TiWCrC3 (P3m1)

This crystal was built from TiWTaC3 (P3m1; itself made from TaC by substitution) by replacing Ta by Cr.

Method
Structure relaxed by r2SCAN in our DFT code. Relaxed separately: the hybrid HSE06 (our DFT code) and PBEsol (our DFT code).

Computing times, on virtual CPUs of a shared AMD EPYC server
Method | k-points | One run
r2SCAN (our DFT code) | 14×14×5 | 72 s on 1 CPU
PBEsol (our DFT code) | 14×14×5 | 53 s on 1 CPU
r2SCAN+SOC (VASP) | 14×14×5 | not given
r2SCAN+rVV10 (our DFT code) | 14×14×5 | 50 s on 1 CPU
HSE06 (our DFT code) | 11×11×4 | 62 s on 4 CPUs
One run is the wall time to compute the 6-atom cell from scratch, at fixed geometry with those k-points, plus any analysis of its bands, orbitals and charges, which differs between methods.

r2SCAN tends to overstate a metal's moments. The formation energy's elemental references include diamond-cubic C. HSE06 tends to make a metal's bands too wide and its moments too large, so a GGA is often nearer to measurement. The density of states is a broadened average over interpolated bands, and can be 20% or more from the value at the Fermi level itself. Bulk TiWCrC3 was computed with parallel spins. At its relaxed geometry under PBEsol, the lower of two antiparallel starts ends within 15 meV per magnetic atom, so the true order is left open. That test may not hold for r2SCAN, which finds much larger moments.

Properties
Property | Method and value
Formation energy (eV/atom) | r2SCAN gives −0.337, HSE06 gives −0.253, PBEsol gives −0.273
Spin moment per atom (μB) | r2SCAN gives 0.37, HSE06 gives 0.38, PBEsol gives 0.28
Volume per atom (Å³) | r2SCAN gives 9.85, HSE06 gives 9.78, PBEsol gives 9.52
Bulk modulus (GPa) | HSE06 gives 289, PBEsol gives 299
Density of states at E_F (states/eV per atom) | r2SCAN gives 0.27, HSE06 gives 0.18, PBEsol gives 0.55
Shear modulus (GPa) | HSE06 gives 165, PBEsol gives 176

It has no band gap in r2SCAN, and the states at the Fermi level are mainly Cr d, W d and C p. It has none in HSE06 either.

Stability
At 0 K, r2SCAN finds no imaginary vibration at the zone centre, though the machine-learned potential SevenNet-l3i5 finds it unstable against strain.

Structure
Trigonal, P3m1 (No. 156), with a = 3.046 Å, c = 7.353 Å
C 1b (1/3, 2/3, 0.833), 1a (0, 0, 0.492), 1c (2/3, 1/3, 0.173)
Ti 1c (2/3, 1/3, 0.660)
Cr 1b (1/3, 2/3, 0.338)
W 1a (0, 0, 0.005)